Relaxed structures from a DFT study of interstitial Al in Sc2O3 (Ia-3)

They can include metastable forms and reference structures, such as a clean host or a free molecule. Learned potentials proposed many of the starting structures, and made any amorphous part.

A periodic cell (AlO48Sc32, charge +1), relaxed in r2SCAN:
81
Lattice="0 0 -9.8336 0 9.8336 0 9.8336 0 0" pbc="T T T"
Sc 2.44 2.864 -9.832
Sc 4.875 4.886 -9.822
Sc 7.334 6.771 -9.795
Al 7.215 9.458 -9.696
O 3.461 1.324 -8.851
O 6.305 3.552 -8.894
O 1.374 6.244 -8.864
O 8.161 8.42 -8.662
O 6.231 0.675 -8.564
O 8.845 1.393 -8.555
O 0.932 3.549 -8.552
O 3.873 8.454 -8.56
O 5.805 6.217 -8.507
O 1.174 8.941 -8.478
O 3.636 3.955 -8.403
O 8.541 5.805 -8.42
Sc 4.923 2.438 -7.732
Sc 9.8 7.405 -7.7
Sc 2.119 4.953 -7.372
Sc 2.752 9.818 -7.355
Sc 7 4.879 -7.347
Sc 7.735 0.054 -7.115
Sc 0.006 2.498 -7.04
Sc 4.912 7.399 -7.043
O 1.286 0.981 -6.332
O 8.545 3.997 -6.315
O 3.636 5.887 -6.316
O 4.003 1.368 -6.219
O 5.842 3.512 -6.208
O 0.947 6.369 -6.22
O 6.201 8.92 -6.231
O 8.917 8.491 -6.144
O 1.403 3.673 -5.88
O 6.315 6.229 -5.852
O 3.529 8.558 -5.854
O 8.485 1.352 -5.776
Sc 2.504 2.162 -4.967
Sc 0.01 4.982 -4.953
Sc 0.059 0.042 -4.888
Sc 4.903 0 -4.863
Sc 7.386 2.872 -4.891
Sc 4.921 4.945 -4.926
Sc 2.469 7.046 -4.917
Sc 7.366 7.737 -4.859
O 6.304 1.342 -4.018
O 3.537 3.662 -3.987
O 8.457 6.253 -3.984
O 1.417 8.572 -3.988
O 1.019 1.47 -3.697
O 8.918 3.635 -3.678
O 4.002 6.343 -3.632
O 3.643 0.974 -3.521
O 6.216 4.015 -3.526
O 1.305 5.883 -3.535
O 5.908 8.481 -3.524
O 8.59 8.922 -3.528
Sc 4.926 2.48 -2.822
Sc 0.004 7.41 -2.802
Sc 2.094 0.049 -2.515
Sc 7.175 0.146 -2.521
Sc 2.835 4.957 -2.471
Sc 7.743 4.967 -2.492
Sc 0.144 2.645 -2.252
Sc 4.899 7.365 -2.088
O 8.673 1.314 -1.775
O 3.551 8.87 -1.465
O 1.352 4.102 -1.35
O 6.183 5.808 -1.39
O 5.83 1.355 -1.298
O 3.982 3.517 -1.287
O 8.894 6.361 -1.279
O 0.899 8.512 -1.307
O 1.456 1.361 -1.001
O 8.47 3.763 -0.964
O 3.51 6.212 -0.919
O 6.08 8.397 -0.644
Sc 4.6 0.064 -0.093
Sc 9.832 0.152 -0.135
Sc 7.456 2.208 -0.148
Sc 0.028 4.956 0
Sc 2.372 7.728 -0.007

A periodic cell (AlO48Sc32, atomic moments summing to 0.6 μB), relaxed in r2SCAN:
81
Lattice="0 0 -9.8336 0 9.8336 0 9.8336 0 0" pbc="T T T"
Sc 4.762 0.068 -9.781
Sc 7.614 2.073 -9.802
Sc 2.427 2.608 -9.753
Sc 4.842 5.23 -9.8
Sc 2.421 7.723 -9.82
Sc 0.021 9.749 -9.823
O 6.202 3.597 -9.196
O 1.405 6.171 -8.893
O 8.426 8.519 -8.875
O 3.16 1.128 -8.589
O 8.976 1.323 -8.51
O 0.898 3.502 -8.53
O 3.613 4.012 -8.526
O 8.545 5.802 -8.495
O 5.93 6.361 -8.538
O 3.939 8.367 -8.524
O 6.231 0.948 -8.434
O 1.228 8.79 -8.393
Sc 4.801 2.36 -7.713
Sc 9.795 7.301 -7.705
Sc 2.104 4.876 -7.398
Sc 7.024 4.88 -7.429
Sc 7.722 9.803 -7.365
Sc 2.693 9.671 -7.241
Sc 0.029 2.425 -6.997
Sc 4.928 7.365 -7.017
O 3.639 5.821 -6.35
O 5.868 3.505 -6.31
O 8.546 3.961 -6.347
O 6.221 8.849 -6.324
O 1.247 0.882 -6.244
O 0.94 6.268 -6.205
O 8.894 8.398 -6.183
O 3.966 1.334 -6.144
O 8.447 1.264 -5.858
O 1.397 3.588 -5.858
O 6.355 6.161 -5.905
O 3.577 8.449 -5.787
Sc 7.391 2.804 -4.97
Sc 4.938 4.91 -4.974
Sc 2.438 2.052 -4.926
Sc 0.004 4.879 -4.918
Sc 2.461 6.974 -4.909
Sc 7.393 7.68 -4.915
Sc 4.937 9.78 -4.944
Sc 9.816 9.795 -4.876
O 3.518 3.608 -4.051
O 6.329 1.258 -4.05
O 8.45 6.168 -3.977
O 1.403 8.508 -3.98
O 4.01 6.292 -3.659
O 3.631 0.852 -3.601
O 0.946 1.363 -3.613
O 8.903 3.494 -3.635
O 6.247 3.995 -3.634
O 5.897 8.426 -3.639
O 1.299 5.806 -3.526
O 8.546 8.855 -3.496
Sc 4.893 2.415 -3.056
Sc 0.025 7.345 -2.817
Sc 7.058 0.01 -2.465
Sc 2.849 4.909 -2.494
Sc 7.707 4.892 -2.465
Sc 2.151 0.021 -2.425
Sc 0.053 2.441 -2.121
Sc 4.921 7.439 -2.144
O 4.395 3.86 -1.503
O 8.601 0.887 -1.377
O 6.115 1.624 -1.408
O 1.409 3.902 -1.389
O 6.221 5.969 -1.411
O 3.615 8.871 -1.377
O 8.918 6.283 -1.306
O 0.939 8.401 -1.29
O 3.456 6.265 -0.991
O 1.327 1.219 -0.921
O 8.525 3.607 -0.943
O 6.281 8.645 -0.938
Al 5.029 2.627 -0.456
Sc 7.408 7.068 -0.051
Sc 0.066 4.902 -0.03

A periodic cell (AlO48Sc32, atomic moments summing to 0.6 μB), relaxed in r2SCAN:
81
Lattice="0 0 -9.8336 0 9.8336 0 9.8336 0 0" pbc="T T T"
Sc 4.904 4.921 -9.82
Sc 2.44 7.729 -9.775
O 3.606 1.315 -8.919
O 6.293 3.613 -8.908
O 1.295 6.223 -8.873
O 8.479 8.426 -8.836
O 8.893 1.363 -8.567
O 0.94 3.494 -8.582
O 8.427 5.578 -8.644
O 5.856 6.297 -8.523
O 4.048 8.425 -8.528
O 1.382 9.25 -8.537
O 6.221 0.927 -8.436
O 3.619 3.976 -8.447
Sc 4.952 2.504 -7.748
Sc 9.5 6.934 -7.62
Sc 7.728 0.008 -7.411
Sc 2.087 4.875 -7.39
Sc 7.006 4.946 -7.309
Sc 3.178 9.83 -7.345
Sc 9.812 2.468 -7.053
Sc 4.966 7.34 -6.976
Al 0.954 8.987 -6.821
O 1.259 0.831 -6.267
O 8.547 3.939 -6.308
O 3.568 5.879 -6.347
O 6.337 8.864 -6.302
O 4.063 1.419 -6.168
O 5.828 3.546 -6.198
O 0.832 6.082 -6.201
O 9.135 8.622 -6.233
O 8.411 1.31 -5.856
O 1.413 3.513 -5.89
O 6.211 6.189 -5.755
O 3.784 8.54 -5.743
Sc 2.348 7.15 -5.105
Sc 7.448 7.64 -4.973
Sc 2.513 2.083 -4.902
Sc 7.333 2.832 -4.924
Sc 0.017 4.823 -4.866
Sc 4.829 4.937 -4.9
Sc 5.044 9.819 -4.858
Sc 9.669 0.199 -4.623
O 3.491 3.609 -3.958
O 8.463 6.153 -3.974
O 1.334 8.63 -3.961
O 6.378 1.297 -3.921
O 0.995 1.469 -3.59
O 8.852 3.455 -3.619
O 3.957 6.318 -3.615
O 5.91 8.408 -3.607
O 3.678 0.92 -3.501
O 6.168 3.988 -3.53
O 1.294 5.875 -3.55
O 8.521 8.845 -3.49
Sc 4.925 2.472 -2.786
Sc 0.03 7.341 -2.818
Sc 7.7 4.901 -2.473
Sc 2.806 4.956 -2.477
Sc 2.15 9.82 -2.437
Sc 7.013 9.801 -2.426
Sc 0.003 2.47 -2.076
Sc 4.893 7.358 -2.128
O 8.547 0.929 -1.425
O 1.305 3.962 -1.431
O 6.179 5.84 -1.403
O 3.634 8.885 -1.364
O 5.865 1.388 -1.278
O 3.984 3.537 -1.29
O 8.886 6.299 -1.328
O 0.958 8.398 -1.272
O 1.392 1.276 -0.959
O 8.438 3.609 -0.973
O 3.489 6.217 -0.898
O 6.321 8.533 -0.919
Sc 0.027 4.896 -0.083
Sc 9.804 9.793 -0.058
Sc 7.373 2.125 -0.003
Sc 2.476 2.778 -0.016
Sc 7.351 6.971 -0.039
Sc 4.945 9.829 -0.022

A periodic cell (AlO48Sc32, charge +3), relaxed in HSE06:
81
Lattice="0 0 -9.8336 0 9.8336 0 9.8336 0 0" pbc="T T T"
O 3.526 1.268 -8.916
O 6.281 3.591 -8.916
O 1.395 6.191 -8.91
O 8.412 8.502 -8.908
O 5.84 6.277 -8.566
O 3.967 8.416 -8.566
O 6.196 0.895 -8.466
O 8.835 1.316 -8.518
O 0.974 3.544 -8.518
O 3.613 3.964 -8.469
O 8.537 5.83 -8.453
O 1.271 8.861 -8.452
Sc 4.904 2.429 -7.781
Sc 9.82 7.346 -7.781
Sc 2.137 4.972 -7.467
Sc 7.674 9.722 -7.461
Sc 6.996 4.898 -7.413
Sc 2.809 9.796 -7.412
Sc 9.819 2.432 -7.24
Sc 4.904 7.347 -7.053
O 1.307 0.941 -6.306
O 8.499 3.918 -6.311
O 3.601 5.828 -6.323
O 0.943 6.282 -6.252
O 8.866 8.405 -6.25
O 6.207 8.865 -6.321
O 4.032 1.329 -6.245
O 5.774 3.529 -6.245
O 6.292 6.185 -5.879
O 3.515 8.508 -5.879
O 8.678 1.414 -5.579
O 1.123 3.439 -5.573
Sc 2.665 2.035 -4.965
Sc 7.142 2.823 -4.965
Sc 9.736 5.122 -4.992
Sc 0.072 9.564 -4.991
Sc 4.888 4.937 -4.931
Sc 2.486 6.992 -4.917
Sc 7.322 7.698 -4.917
Sc 4.919 9.755 -4.929
Al 9.818 2.424 -4.665
O 6.271 1.263 -4.018
O 3.536 3.596 -4.019
O 8.382 6.18 -3.95
O 1.427 8.509 -3.951
O 0.892 1.405 -3.617
O 8.91 3.447 -3.619
O 1.24 5.842 -3.566
O 3.951 6.277 -3.638
O 5.857 8.415 -3.637
O 8.567 8.847 -3.565
O 3.604 0.908 -3.546
O 6.202 3.952 -3.548
Sc 4.904 2.429 -2.797
Sc 9.821 7.345 -2.77
Sc 2.775 4.889 -2.48
Sc 7.032 9.803 -2.48
Sc 7.685 4.901 -2.426
Sc 2.12 9.79 -2.426
Sc 4.903 7.346 -2.122
Sc 9.819 2.428 -1.893
O 8.527 0.9 -1.355
O 1.28 3.957 -1.357
O 6.195 5.824 -1.41
O 3.612 8.87 -1.408
O 5.848 1.353 -1.317
O 3.959 3.505 -1.318
O 8.874 6.274 -1.29
O 0.933 8.419 -1.29
O 3.511 6.179 -0.968
O 6.295 8.512 -0.968
O 1.372 1.257 -0.916
O 8.434 3.601 -0.917
Sc 7.31 2.066 -0.014
Sc 2.497 2.792 -0.015
Sc 4.903 4.899 -0.029
Sc 9.817 4.934 -0.015
Sc 7.334 6.99 -0.02
Sc 2.473 7.702 -0.021
Sc 4.905 9.793 -0.027
Sc 9.823 9.757 -0.012

A periodic cell (AlO48Sc32, charge +2, net moment 1 μB), relaxed in HSE06:
81
Lattice="0 0 -9.8336 0 9.8336 0 9.8336 0 0" pbc="T T T"
Sc 2.552 2.936 -9.813
Sc 7.317 6.953 -9.831
O 3.614 1.309 -8.942
O 6.319 3.635 -8.903
O 1.385 6.295 -8.87
O 8.367 8.467 -8.872
Al 1.022 1.022 -8.816
O 9.089 1.252 -8.625
O 1.213 9.088 -8.588
O 6.296 0.969 -8.455
O 0.9 3.611 -8.53
O 5.842 6.296 -8.533
O 3.959 8.46 -8.519
O 3.633 4.006 -8.443
O 8.546 5.853 -8.435
Sc 4.963 2.479 -7.732
Sc 9.803 7.354 -7.705
Sc 7.024 4.925 -7.361
Sc 2.108 4.962 -7.359
Sc 2.938 0.024 -7.29
Sc 7.745 9.823 -7.344
Sc 4.928 7.368 -7.012
Sc 0.025 2.552 -6.902
O 8.543 4.008 -6.276
O 3.627 5.867 -6.298
O 6.228 8.904 -6.312
O 1.309 0.899 -6.229
O 4.006 1.396 -6.208
O 5.867 3.542 -6.212
O 0.936 6.319 -6.204
O 8.908 8.457 -6.192
O 8.462 1.32 -5.881
O 6.308 6.219 -5.855
O 1.397 3.633 -5.833
O 3.563 8.543 -5.832
Sc 0.002 0.004 -4.882
Sc 4.94 0.003 -4.911
Sc 2.481 2.107 -4.879
Sc 7.369 2.827 -4.912
Sc 0.004 4.928 -4.9
Sc 4.922 4.922 -4.918
Sc 2.479 7.024 -4.915
Sc 7.373 7.723 -4.916
O 6.296 1.307 -3.997
O 3.542 3.626 -3.973
O 8.444 6.196 -3.99
O 1.405 8.546 -3.986
O 8.905 3.526 -3.612
O 3.984 6.306 -3.62
O 5.851 8.445 -3.642
O 3.636 0.936 -3.521
O 0.97 1.385 -3.545
O 6.218 3.983 -3.533
O 1.308 5.841 -3.544
O 8.546 8.884 -3.484
Sc 0.01 7.316 -2.886
Sc 4.924 2.478 -2.815
Sc 6.954 0.01 -2.522
Sc 2.828 4.926 -2.471
Sc 7.723 4.921 -2.467
Sc 2.135 9.803 -2.486
Sc 9.824 2.495 -2.094
Sc 4.923 7.372 -2.117
O 8.468 0.968 -1.472
O 1.321 3.958 -1.378
O 6.197 5.849 -1.396
O 0.97 8.366 -1.373
O 3.647 8.907 -1.382
O 5.853 1.405 -1.292
O 4.009 3.562 -1.296
O 8.884 6.354 -1.294
O 6.356 8.545 -0.956
O 8.458 3.646 -0.932
O 3.528 6.226 -0.935
O 1.252 1.212 -0.75
Sc 9.418 9.416 -0.423
Sc 4.958 0 -0.002
Sc 7.355 2.135 -0.035
Sc 4.929 4.939 -0.003
Sc 0.004 4.957 -0.004
Sc 2.497 7.744 -0.017

A periodic cell (AlO48Sc32, charge +1), relaxed in HSE06:
81
Lattice="0 0 -9.8336 0 9.8336 0 9.8336 0 0" pbc="T T T"
Sc 4.977 0.001 -9.831
Sc 7.3 6.941 -9.827
Sc 2.499 2.9 -9.697
O 3.739 1.342 -8.975
Al 0.978 0.978 -8.86
O 6.33 3.641 -8.905
O 1.389 6.318 -8.87
O 8.339 8.458 -8.872
O 9.036 1.229 -8.682
O 1.149 9.034 -8.616
O 6.318 0.969 -8.45
O 0.867 3.738 -8.499
O 5.823 6.299 -8.532
O 3.941 8.488 -8.522
O 3.632 4.012 -8.409
O 8.537 5.868 -8.442
Sc 4.991 2.484 -7.737
Sc 9.803 7.371 -7.713
Sc 7.039 4.927 -7.355
Sc 2.102 4.99 -7.355
Sc 7.754 9.829 -7.351
Sc 2.901 0.141 -7.342
Sc 4.906 7.395 -7.015
Sc 0.14 2.499 -6.939
O 8.562 4.002 -6.291
O 3.633 5.885 -6.285
O 6.225 8.91 -6.316
O 4.012 1.43 -6.209
O 5.886 3.555 -6.207
O 0.934 6.33 -6.198
O 8.904 8.456 -6.186
O 1.34 0.866 -6.103
O 8.489 1.316 -5.898
O 6.305 6.229 -5.856
O 1.431 3.631 -5.827
O 3.549 8.561 -5.837
Sc 0.002 0.009 -4.861
Sc 4.921 0.006 -4.93
Sc 2.485 2.102 -4.85
Sc 7.396 2.824 -4.933
Sc 0.007 4.908 -4.919
Sc 4.926 4.926 -4.914
Sc 2.486 7.038 -4.914
Sc 7.369 7.724 -4.92
O 6.299 1.308 -4.016
O 3.555 3.632 -3.954
O 8.443 6.185 -4.003
O 1.399 8.536 -3.973
O 5.838 8.443 -3.653
O 8.911 3.522 -3.615
O 3.983 6.304 -3.611
O 3.642 0.934 -3.51
O 0.97 1.389 -3.522
O 6.229 3.982 -3.535
O 1.309 5.822 -3.541
O 8.539 8.867 -3.466
Sc 0.014 7.298 -2.899
Sc 4.927 2.484 -2.8
Sc 6.942 0.014 -2.539
Sc 7.723 4.917 -2.471
Sc 2.128 9.804 -2.47
Sc 2.825 4.904 -2.444
Sc 9.829 2.487 -2.085
Sc 4.919 7.369 -2.116
O 8.457 0.968 -1.498
O 1.318 3.939 -1.351
O 6.186 5.836 -1.397
O 0.972 8.336 -1.384
O 3.654 8.904 -1.384
O 5.868 1.398 -1.3
O 4.003 3.547 -1.278
O 8.868 6.372 -1.302
O 6.371 8.537 -0.972
O 8.457 3.653 -0.936
O 3.524 6.224 -0.929
O 1.223 1.149 -0.804
Sc 9.381 9.374 -0.465
Sc 7.373 2.127 -0.034
Sc 4.91 4.92 0
Sc 0.009 4.977 -0.004
Sc 2.49 7.753 -0.011

A periodic cell (AlO48Sc32, net moment 1 μB), relaxed in HSE06:
81
Lattice="0 0 -9.8336 0 9.8336 0 9.8336 0 0" pbc="T T T"
Sc 4.963 0.001 -9.827
Sc 2.492 2.884 -9.687
O 3.735 1.349 -8.96
Al 0.939 0.938 -8.9
O 6.332 3.645 -8.904
O 1.395 6.307 -8.867
O 8.315 8.456 -8.826
O 9.009 1.271 -8.661
O 1.177 9.008 -8.569
O 0.882 3.735 -8.49
O 8.544 5.865 -8.452
O 5.834 6.309 -8.542
O 3.942 8.493 -8.516
O 6.308 0.971 -8.445
O 3.637 4.017 -8.406
Sc 4.992 2.487 -7.735
Sc 9.801 7.377 -7.717
Sc 7.045 4.937 -7.368
Sc 2.104 4.992 -7.352
Sc 7.753 9.832 -7.357
Sc 2.885 0.15 -7.348
Sc 0.152 2.492 -6.955
Sc 4.909 7.398 -7.02
O 8.564 4.009 -6.292
O 3.633 5.888 -6.283
O 6.223 8.913 -6.312
O 4.017 1.432 -6.203
O 5.889 3.557 -6.207
O 0.935 6.332 -6.194
O 8.912 8.459 -6.201
O 1.35 0.88 -6.106
O 8.495 1.323 -5.898
O 6.302 6.227 -5.865
O 1.434 3.637 -5.822
O 3.548 8.563 -5.831
Sc 0.002 0.012 -4.876
Sc 4.928 0.004 -4.917
Sc 7.399 2.818 -4.931
Sc 0.005 4.922 -4.912
Sc 4.927 4.927 -4.912
Sc 2.472 7.045 -4.903
Sc 7.373 7.731 -4.933
Sc 2.488 2.103 -4.848
O 6.309 1.298 -4.005
O 3.557 3.632 -3.951
O 8.431 6.192 -3.999
O 1.388 8.544 -3.974
O 8.915 3.526 -3.618
O 3.974 6.301 -3.612
O 5.841 8.431 -3.646
O 8.525 8.888 -3.564
O 3.645 0.935 -3.508
O 0.972 1.395 -3.532
O 6.227 3.973 -3.538
O 1.299 5.833 -3.53
Sc 9.803 7.342 -2.862
Sc 4.936 2.471 -2.794
Sc 7.731 4.904 -2.467
Sc 2.124 9.802 -2.463
Sc 6.978 9.803 -2.497
Sc 2.819 4.908 -2.441
Sc 0 2.482 -2.086
Sc 4.906 7.373 -2.108
O 8.457 1.015 -1.523
O 6.193 5.839 -1.41
O 1.016 8.315 -1.383
O 3.639 8.912 -1.38
O 5.865 1.388 -1.294
O 4.009 3.547 -1.275
O 1.324 3.94 -1.345
O 8.888 6.274 -1.316
O 6.276 8.524 -0.951
O 8.46 3.638 -0.928
O 3.528 6.221 -0.925
O 1.271 1.177 -0.831
Sc 9.35 9.348 -0.491
Sc 7.378 2.124 -0.037
Sc 4.923 4.928 -0.001
Sc 0.013 4.963 -0.004
Sc 7.342 6.977 -0.038
Sc 2.483 7.752 -0.007

A periodic cell (AlO48Sc32, charge -1), relaxed in HSE06:
81
Lattice="0 0 -9.8336 0 9.8336 0 9.8336 0 0" pbc="T T T"
Sc 7.347 7.028 -9.832
Sc 2.465 7.728 -9.821
Sc 2.31 2.67 -9.654
O 3.678 1.278 -8.981
O 6.245 3.667 -8.918
O 1.364 6.23 -8.908
O 8.444 8.555 -8.927
O 8.637 1.675 -8.684
O 0.826 3.701 -8.566
O 4.095 8.395 -8.582
O 6.191 0.934 -8.471
O 8.506 5.866 -8.456
O 5.833 6.291 -8.543
O 3.558 3.943 -8.43
O 1.456 8.745 -8.272
Sc 4.947 2.471 -7.767
Sc 9.787 7.345 -7.705
Al 0.796 0.37 -7.485
Sc 7.801 0.06 -7.381
Sc 2.065 4.916 -7.375
Sc 6.962 4.951 -7.384
Sc 3.214 9.818 -7.383
Sc 9.594 2.66 -7.203
Sc 4.958 7.349 -6.988
O 8.458 4.105 -6.268
O 3.601 5.828 -6.302
O 6.236 8.894 -6.302
O 4.093 1.402 -6.207
O 5.833 3.554 -6.228
O 0.934 6.271 -6.196
O 8.844 8.312 -6.129
O 1.651 0.373 -5.945
O 1.3 3.514 -5.904
O 8.389 1.373 -5.809
O 6.272 6.194 -5.832
O 3.664 8.457 -5.796
Sc 2.444 2.042 -4.938
Sc 7.334 2.844 -4.909
Sc 4.862 4.894 -4.921
Sc 9.824 4.904 -4.896
Sc 2.454 7.027 -4.905
Sc 7.36 7.698 -4.905
Sc 4.965 9.813 -4.889
Sc 9.778 9.812 -4.88
O 6.292 1.298 -3.968
O 3.474 3.599 -3.994
O 8.439 6.199 -3.961
O 1.372 8.486 -3.882
O 0.904 1.402 -3.643
O 8.854 3.546 -3.638
O 3.953 6.276 -3.616
O 5.845 8.436 -3.61
O 3.606 0.922 -3.535
O 6.152 3.98 -3.52
O 1.275 5.824 -3.515
O 8.525 8.868 -3.491
Sc 4.857 2.454 -2.814
Sc 9.824 7.372 -2.787
Sc 7.674 4.942 -2.473
Sc 2.087 9.825 -2.455
Sc 7.007 9.829 -2.481
Sc 2.781 4.867 -2.433
Sc 9.816 2.502 -2.146
Sc 4.888 7.359 -2.114
O 8.505 0.995 -1.454
O 5.812 1.359 -1.353
O 1.259 3.963 -1.374
O 6.155 5.854 -1.383
O 3.609 8.871 -1.399
O 3.955 3.513 -1.29
O 8.835 6.344 -1.301
O 0.906 8.471 -1.217
O 1.343 1.294 -1.013
O 8.399 3.687 -1
O 6.322 8.527 -0.98
O 3.482 6.201 -0.942
Sc 9.724 0.114 -0.074
Sc 7.257 2.207 -0.108
Sc 9.817 4.979 -0.057
Sc 4.832 4.904 -0.009
Sc 4.978 9.823 -0.044

A periodic cell (AlO48Sc32, charge +2, net moment 1 μB), relaxed in HSE06:
81
Lattice="0 0 -9.8336 0 9.8336 0 9.8336 0 0" pbc="T T T"
O 3.519 1.268 -8.912
O 6.279 3.595 -8.919
O 1.413 6.208 -8.907
O 8.422 8.522 -8.897
O 5.844 6.283 -8.569
O 3.963 8.412 -8.554
O 6.196 0.903 -8.462
O 8.833 1.335 -8.532
O 0.975 3.552 -8.524
O 3.617 3.96 -8.479
O 1.281 8.903 -8.516
O 8.541 5.838 -8.443
Sc 4.89 2.421 -7.78
Sc 0.049 7.403 -7.723
Sc 2.138 4.973 -7.479
Sc 6.998 4.91 -7.415
Sc 2.774 9.747 -7.357
Sc 7.681 9.741 -7.434
Sc 9.809 2.449 -7.241
Sc 4.917 7.361 -7.044
O 1.306 0.998 -6.318
O 8.474 3.908 -6.321
O 3.599 5.842 -6.347
O 0.913 6.164 -6.263
O 8.787 8.371 -6.257
O 6.205 8.886 -6.316
O 4.024 1.334 -6.232
O 5.758 3.536 -6.248
O 6.288 6.189 -5.878
O 3.585 8.509 -5.849
O 8.657 1.382 -5.632
O 1.09 3.408 -5.541
Sc 0.188 9.473 -5.098
Sc 2.661 2.052 -4.952
Sc 7.133 2.823 -4.979
Sc 9.723 5.066 -4.974
Sc 2.415 7.028 -4.987
Sc 4.871 4.962 -4.933
Sc 7.333 7.701 -4.909
Sc 4.93 9.765 -4.921
Al 9.799 2.334 -4.67
O 6.285 1.271 -4.008
O 3.533 3.613 -4.021
O 8.367 6.152 -3.942
O 1.464 8.495 -3.871
O 0.922 1.389 -3.611
O 8.892 3.388 -3.634
O 6.197 3.961 -3.554
O 1.224 5.837 -3.573
O 3.943 6.296 -3.645
O 5.862 8.426 -3.627
O 8.578 8.817 -3.565
O 3.615 0.924 -3.535
Sc 4.909 2.436 -2.794
Sc 9.821 7.351 -2.767
Sc 2.771 4.916 -2.497
Sc 7.053 9.796 -2.488
Sc 7.678 4.902 -2.422
Sc 2.12 9.793 -2.422
Sc 4.9 7.354 -2.128
Sc 9.827 2.44 -1.898
O 8.526 0.916 -1.368
O 1.28 3.973 -1.359
O 6.198 5.83 -1.408
O 3.619 8.879 -1.4
O 5.846 1.357 -1.314
O 3.959 3.516 -1.325
O 8.87 6.279 -1.284
O 0.925 8.421 -1.283
O 3.514 6.188 -0.972
O 6.304 8.52 -0.962
O 1.367 1.273 -0.916
O 8.439 3.609 -0.916
Sc 7.309 2.071 -0.016
Sc 2.499 2.792 -0.018
Sc 4.904 4.907 -0.031
Sc 9.816 4.96 0
Sc 7.353 7.006 -0.001
Sc 2.472 7.719 -0.025
Sc 4.902 9.797 -0.011
Sc 9.814 9.763 -0.022

A periodic cell (AlO48Sc32, charge +3), relaxed in DD-RSH-CAM:
81
Lattice="0 0 -9.8336 0 9.8336 0 9.8336 0 0" pbc="T T T"
O 3.529 1.273 -8.914
O 6.279 3.586 -8.916
O 1.389 6.195 -8.912
O 8.417 8.499 -8.91
O 5.844 6.269 -8.566
O 3.964 8.423 -8.566
O 6.198 0.897 -8.476
O 8.831 1.312 -8.506
O 0.978 3.547 -8.504
O 3.609 3.961 -8.475
O 8.534 5.833 -8.461
O 1.272 8.859 -8.461
Sc 4.904 2.429 -7.784
Sc 9.819 7.346 -7.779
Sc 2.144 4.983 -7.48
Sc 7.665 9.714 -7.476
Sc 6.999 4.898 -7.413
Sc 2.808 9.792 -7.411
Sc 9.819 2.431 -7.22
Sc 4.903 7.346 -7.062
O 1.315 0.936 -6.302
O 4.026 1.33 -6.25
O 5.78 3.529 -6.25
O 8.492 3.921 -6.304
O 3.6 5.831 -6.318
O 0.946 6.273 -6.259
O 8.86 8.417 -6.258
O 6.209 8.86 -6.317
O 6.282 6.188 -5.885
O 3.526 8.503 -5.884
O 8.699 1.435 -5.551
O 1.106 3.42 -5.548
Sc 2.658 2.032 -4.962
Sc 7.148 2.826 -4.964
Sc 9.74 5.117 -4.993
Sc 0.069 9.571 -4.993
Sc 4.892 4.932 -4.931
Sc 2.484 6.999 -4.921
Sc 7.322 7.69 -4.919
Sc 4.916 9.76 -4.932
Al 9.82 2.426 -4.634
O 6.266 1.264 -4.018
O 3.54 3.595 -4.019
O 8.388 6.181 -3.95
O 1.419 8.508 -3.95
O 3.595 0.906 -3.55
O 0.889 1.401 -3.607
O 8.915 3.451 -3.609
O 1.247 5.849 -3.571
O 3.949 6.274 -3.64
O 5.857 8.418 -3.64
O 8.561 8.842 -3.572
O 6.211 3.951 -3.549
Sc 4.902 2.429 -2.806
Sc 9.819 7.345 -2.772
Sc 2.777 4.892 -2.48
Sc 7.031 9.798 -2.479
Sc 7.687 4.905 -2.426
Sc 2.12 9.787 -2.425
Sc 4.905 7.345 -2.125
Sc 9.82 2.428 -1.884
O 8.523 0.902 -1.351
O 1.283 3.956 -1.351
O 6.2 5.826 -1.404
O 3.607 8.864 -1.405
O 5.85 1.348 -1.329
O 3.957 3.51 -1.328
O 8.87 6.269 -1.293
O 0.938 8.421 -1.293
O 3.518 6.185 -0.973
O 6.288 8.508 -0.973
O 1.371 1.26 -0.916
O 8.436 3.598 -0.917
Sc 7.308 2.062 -0.018
Sc 2.499 2.796 -0.018
Sc 4.901 4.897 -0.029
Sc 9.816 4.931 -0.013
Sc 7.333 6.993 -0.019
Sc 2.475 7.7 -0.018
Sc 4.906 9.794 -0.03
Sc 9.823 9.76 -0.014
